Relaxed structures: Pd6BiAs

A uniaxial stress strained Pd6BiAs along [0001]. Positive strain is tensile. Indices refer to the conventional cell of the ordered crystal (R-3m). On the cubic axes of the simpler crystal in which As and Bi aren't told apart, [0001] is of the type <111>. The atoms and the rest of the lattice relaxed, so that the only stress is the imposed one.

Pd6BiAs (R-3m), relaxed in r2SCAN (VASP):
{"group": "R-3m", "cell": {"a": 4.544, "c": 22.024}, "sites": [["As", "3b", 0, 0, 0.5], ["Bi", "3a", 0, 0, 0], ["Pd", "6c", 0, 0, 0.1341], ["Pd", "6c", 0, 0, 0.2573], ["Pd", "6c", 0, 0, 0.3878]]}

Pd6BiAs (R-3m), relaxed in PBEsol (VASP):
{"group": "R-3m", "cell": {"a": 4.494, "c": 21.877}, "sites": [["As", "3b", 0, 0, 0.5], ["Bi", "3a", 0, 0, 0], ["Pd", "6c", 0, 0, 0.1333], ["Pd", "6c", 0, 0, 0.2559], ["Pd", "6c", 0, 0, 0.3866]]}

Pd6BiAs (R-3m), -0.75% uniaxial strain along [0001], relaxed in r2SCAN (VASP):
{"group": "R-3m", "cell": {"a": 4.554, "c": 21.861}, "sites": [["As", "3b", 0, 0, 0.5], ["Bi", "3a", 0, 0, 0], ["Pd", "6c", 0, 0, 0.1338], ["Pd", "6c", 0, 0, 0.2575], ["Pd", "6c", 0, 0, 0.3877]]}

Pd6BiAs (R-3m), -0.75% uniaxial strain along [0001], relaxed in PBEsol (VASP):
{"group": "R-3m", "cell": {"a": 4.504, "c": 21.713}, "sites": [["As", "3b", 0, 0, 0.5], ["Bi", "3a", 0, 0, 0], ["Pd", "6c", 0, 0, 0.133], ["Pd", "6c", 0, 0, 0.2561], ["Pd", "6c", 0, 0, 0.3865]]}

Pd6BiAs (R-3m), +0.75% uniaxial strain along [0001], relaxed in r2SCAN (VASP):
{"group": "R-3m", "cell": {"a": 4.533, "c": 22.191}, "sites": [["As", "3b", 0, 0, 0.5], ["Bi", "3a", 0, 0, 0], ["Pd", "6c", 0, 0, 0.1343], ["Pd", "6c", 0, 0, 0.2571], ["Pd", "6c", 0, 0, 0.3879]]}

Pd6BiAs (R-3m), +0.75% uniaxial strain along [0001], relaxed in PBEsol (VASP):
{"group": "R-3m", "cell": {"a": 4.483, "c": 22.041}, "sites": [["As", "3b", 0, 0, 0.5], ["Bi", "3a", 0, 0, 0], ["Pd", "6c", 0, 0, 0.1334], ["Pd", "6c", 0, 0, 0.2557], ["Pd", "6c", 0, 0, 0.3866]]}

Pd6BiAs (R-3m), +1.5% uniaxial strain along [0001], relaxed in r2SCAN (VASP):
{"group": "R-3m", "cell": {"a": 4.522, "c": 22.356}, "sites": [["As", "3b", 0, 0, 0.5], ["Bi", "3a", 0, 0, 0], ["Pd", "6c", 0, 0, 0.1345], ["Pd", "6c", 0, 0, 0.2568], ["Pd", "6c", 0, 0, 0.3879]]}

Pd6BiAs (R-3m), +1.5% uniaxial strain along [0001], relaxed in PBEsol (VASP):
{"group": "R-3m", "cell": {"a": 4.472, "c": 22.205}, "sites": [["As", "3b", 0, 0, 0.5], ["Bi", "3a", 0, 0, 0], ["Pd", "6c", 0, 0, 0.1336], ["Pd", "6c", 0, 0, 0.2553], ["Pd", "6c", 0, 0, 0.3866]]}

Pd6BiAs (R-3m), +1.5% uniaxial strain along [0001], other dimensions held, relaxed in r2SCAN (VASP):
{"group": "R-3m", "cell": {"a": 4.544, "c": 22.356}, "sites": [["As", "3b", 0, 0, 0.5], ["Bi", "3a", 0, 0, 0], ["Pd", "6c", 0, 0, 0.1347], ["Pd", "6c", 0, 0, 0.2572], ["Pd", "6c", 0, 0, 0.3884]]}

Pd6BiAs (R-3m), +1.5% uniaxial strain along [0001], other dimensions held, relaxed in PBEsol (VASP):
{"group": "R-3m", "cell": {"a": 4.494, "c": 22.205}, "sites": [["As", "3b", 0, 0, 0.5], ["Bi", "3a", 0, 0, 0], ["Pd", "6c", 0, 0, 0.1338], ["Pd", "6c", 0, 0, 0.2557], ["Pd", "6c", 0, 0, 0.3871]]}
